Computed properties of Ti2HgI3Br (Cm)

Ti2HgI3Br was derived from Ti2HgBr4 (C2/m) by replacing 75% of the Br by I in an ordered pattern.

Our DFT code relaxed the cell in r2SCAN, with our DFT code's soft PAW datasets, plane waves to 500 eV, Gaussian smearing of 0.02 eV. That geometry also served for the hybrid HSE06 (VASP). A copy was also relaxed with PBEsol (our DFT code).

Computing times, on virtual CPUs of a shared AMD EPYC server
Method | k-points | One run
r2SCAN (our DFT code) | 7×4×7 | 2.9 min on 1 CPU
PBEsol (our DFT code) | 7×4×7 | 1.7 min on 1 CPU
revTPSS (VASP) | 7×4×7 | not given
HSEsol (VASP) | 4×2×4 | not given
HSE06 (VASP) | 4×2×4 | not given
One run is the wall time to compute the 7-atom cell from scratch, at fixed geometry with those k-points, plus any analysis of its bands, orbitals and charges, which differs between methods.

Spin-orbit coupling is left out of the properties listed below, though the crystal holds Hg and I. The formation energy's elemental references include the Br2 molecule and the I2 molecule.

Property | Method and value
Band gap (eV) | r2SCAN gives 0.19, HSE06 gives 0.37, PBEsol gives 0.12
Formation energy (eV/atom) | r2SCAN gives −0.894, PBEsol gives −0.856
Volume per atom (Å³) | r2SCAN gives 33.38, PBEsol gives 30.76

The machine-learned potential SevenNet-0 has no result, as it relaxes the crystal to another structure.

At 0 K, r2SCAN finds no imaginary vibration at the zone centre, though PBEsol finds a vibration that is very soft or unstable. Its r2SCAN energy of mixing from Ti2HgBr4 and Ti2HgI4 in the C2/m structure is +10 meV/atom.

{"space_group": "Cm (No. 8)", "abc_angstrom": [19.512, 3.67, 6.545], "angles": [90, 94.29, 90], "sites": [["Ti", "2a", 0.2486, 0, 0.3092], ["Ti", "2a", 0.7461, 0, 0.6753], ["I", "2a", 0.1416, 0, 0.5658], ["I", "2a", 0.8528, 0, 0.4261], ["I", "2a", 0.3262, 0, 0.9218], ["Br", "2a", 0.6787, 0, 0.0772], ["Hg", "2a", 0.0061, 0, 0.0246]]}